Ba4SrV5O14 (P-3m1)

The starting structure is that of Ba5V5O14 (P-3m1), with the Ba on one of its sites replaced by Sr.

Method
VASP relaxed the atoms and the lattice in PBE+U, with PBE PAW potentials (O, V_pv, Sr_sv, Ba_sv_GW), a 520 eV cutoff, Gaussian smearing of 0.05 eV, U = 3.25 eV on V d and 5×5×2 k-points along the computed cell's own vectors. r2SCAN was run once at that geometry, with no U, from the same starting spins. The spins are collinear and spin–orbit coupling is left out, so no moment has an orbital part. An atom's moment is the part within a sphere round it, so the atoms' moments needn't add up to the cell's. In a test, such moments on V to Ni lay typically 0.2 to 0.4 μB from measured ordered moments. In a test, a search of spin orders like the one below ended with antiparallel spins for three in four known antiferromagnets, and with parallel ones for seven in eight ferromagnets.

Computing times, on virtual CPUs of a shared Intel Xeon server
Method | k-points | Work | Runs | Total CPU time
PBE+U (VASP) | 5×5×2 | 1 cell of 24 atoms, relaxed | 12 | 6.2 h
r2SCAN (VASP) | 5×5×2 | 1 cell of 24 atoms, fixed geometry | 1 | 81 min
A total includes any relaxation, mostly from another method's geometry, and further runs for band edges, spin states, other properties or references, whose cells and meshes can differ.

A machine-learned potential finds that the relaxed structure, once disturbed, distorts and gains about 29 meV per atom or more. The PBE+U formation energy is against the pure elements, each relaxed by the same method but with no U on V. It includes the fitted corrections of Wang et al. (2021) that the Materials Project uses: −0.687 eV for each O and −1.700 eV for each V. In a test on known compounds, such values lay typically 0.05 eV per atom from measured enthalpies, and over 0.18 in one case of ten. It doesn't show whether the crystal is stable against other compounds.

Structure
The crystal is trigonal (P-3m1). Its 24-atom cell in fractional coordinates:
a, b, c = 5.868, 5.868, 12.008 Å; α, β, γ = 90°, 90°, 120°
O 0.8458 0.1542 0.8999
O 0.8458 0.6917 0.8999
O 0.3083 0.1542 0.8999
O 0.6917 0.8458 0.1001
O 0.1542 0.3083 0.1001
O 0.1542 0.8458 0.1001
O 0.831 0.169 0.3257
O 0.831 0.662 0.3257
O 0.338 0.169 0.3257
O 0.662 0.831 0.6743
O 0.3333 0.6667 0.4806
O 0.6667 0.3333 0.5194
O 0.169 0.338 0.6743
O 0.169 0.831 0.6743
V 0 0 0
V 0.6667 0.3333 0.3771
V 0.3333 0.6667 0.6229
V 0 0 0.7825
V 0 0 0.2175
Sr 0 0 0.5
Ba 0.6667 0.3333 0.0689
Ba 0.3333 0.6667 0.9311
Ba 0.6667 0.3333 0.7415
Ba 0.3333 0.6667 0.2585

Spin moments in μB, in the same order of atoms:
PBE+U: 0.00 0.00 0.00 0.00 0.00 0.00 −0.03 −0.03 −0.03 −0.03 −0.01 −0.01 −0.03 −0.03 −0.84 0.34 0.34 2.43 2.43 0.00 0.00 0.00 0.01 0.01
r2SCAN: 0.00 0.00 0.00 0.00 0.00 0.00 −0.02 −0.02 −0.02 −0.02 0.00 0.00 −0.02 −0.02 −0.69 0.40 0.40 2.24 2.24 0.00 0.00 0.00 0.01 0.01

Results
Net spin moment of the 24-atom cell: PBE+U gives 5.00 μB, r2SCAN gives 5.00 μB
Formation energy: PBE+U gives −2.851 eV/atom
Volume: PBE+U gives 14.92 Å³ per atom

In PBE+U the state given has antiparallel spins that don't cancel, and a gap at the computed k-points. Its spins started with sizes of 3 μB on some of the V. The crystal was first relaxed from a start with parallel spins, and two other patterns of signs were then tried at that geometry. The lower lay 21 meV per atom of V below the first state, so it was relaxed in its turn and is the one given. The first had parallel spins, with a net moment of 7.00 μB for this cell. An order that wasn't tried may lie lower. The relaxation kept the symmetry of the atoms and their starting spins. Any distortions of under 0.02 Å were then averaged out.